Hexagonal Ba2Ag2AsSb from first principles

The starting structure is a calculated one from the Open Quantum Materials Database.

Method
r2SCAN: meta-GGA DFT (our DFT code), gave the structure
HSE06: hybrid DFT (VASP), at the r2SCAN geometry
PBEsol: plane-wave DFT (our DFT code), relaxed for itself
PET-MAD-S 1.6+D3(BJ): machine-learned potential, relaxed for itself

Computing times, on virtual CPUs of a shared AMD EPYC server
Method | k-points | One run
r2SCAN (our DFT code) | 7×7×3 | 45 s on 1 CPU
r2SCAN (VASP) | 7×7×3 | not given
PBEsol (our DFT code) | 7×7×3 | 28 s on 1 CPU
r2SCAN+D3(BJ)-ATM (our DFT code) | 7×7×3 | 22 s on 1 CPU
HISS (our DFT code) | 4×4×2 | 88 s on 1 CPU
HSE06 (VASP) | 4×4×2 | not given
PET-MAD-S 1.6+D3(BJ) | n/a | under 1 s on 1 CPU
One run is the wall time to compute the 6-atom cell from scratch, at fixed geometry with those k-points, plus any analysis of its bands, orbitals and charges, which differs between methods. Semilocal runs correct the energies, forces and stresses of HISS (our DFT code) and HSE06 (VASP) for a coarse k-mesh, and a single run's time leaves them out.

Spin-orbit coupling is left out of the properties listed below, though the crystal holds Sb. The HSE06 k-mesh is coarse, which can put its gap about 0.1 eV off.

Structure
The crystal is hexagonal (P-6m2). Its primitive cell in extended XYZ format, in Å:
6
Lattice="4.7549 0 0 -2.3775 4.1179 0 0 0 9.1544" pbc="T T T"
As 2.377 1.373 0
Ag 0 2.745 0
Ag 2.377 1.373 4.577
Sb 0 2.745 4.577
Ba 0 0 2.205
Ba 0 0 6.949

Properties
Property | Method and value
Band gap (eV) | r2SCAN gives 0.10, HSE06 gives 0.40, PBEsol gives 0.00
Formation energy (eV/atom) | r2SCAN gives −0.928, PBEsol gives −0.789, PET-MAD-S 1.6+D3(BJ) gives −0.935
Volume per atom (Å³) | r2SCAN gives 29.87, PBEsol gives 28.58, PET-MAD-S 1.6+D3(BJ) gives 29.15
Bulk modulus (GPa) | PBEsol gives 48, PET-MAD-S 1.6+D3(BJ) gives 48
Harmonic-mean electron mass (m_e) | HSE06 gives 0.071
Harmonic-mean hole mass (m_e) | HSE06 gives 0.10
Shear modulus (GPa) | PBEsol gives 29, PET-MAD-S 1.6+D3(BJ) gives 32

The r2SCAN gap is so narrow that the bands may be crossed or inverted. The hybrid HISS in our DFT code disagrees on the band gap, giving 0.66 eV.

Stability
At 0 K, PBEsol finds no imaginary vibration at the zone centre.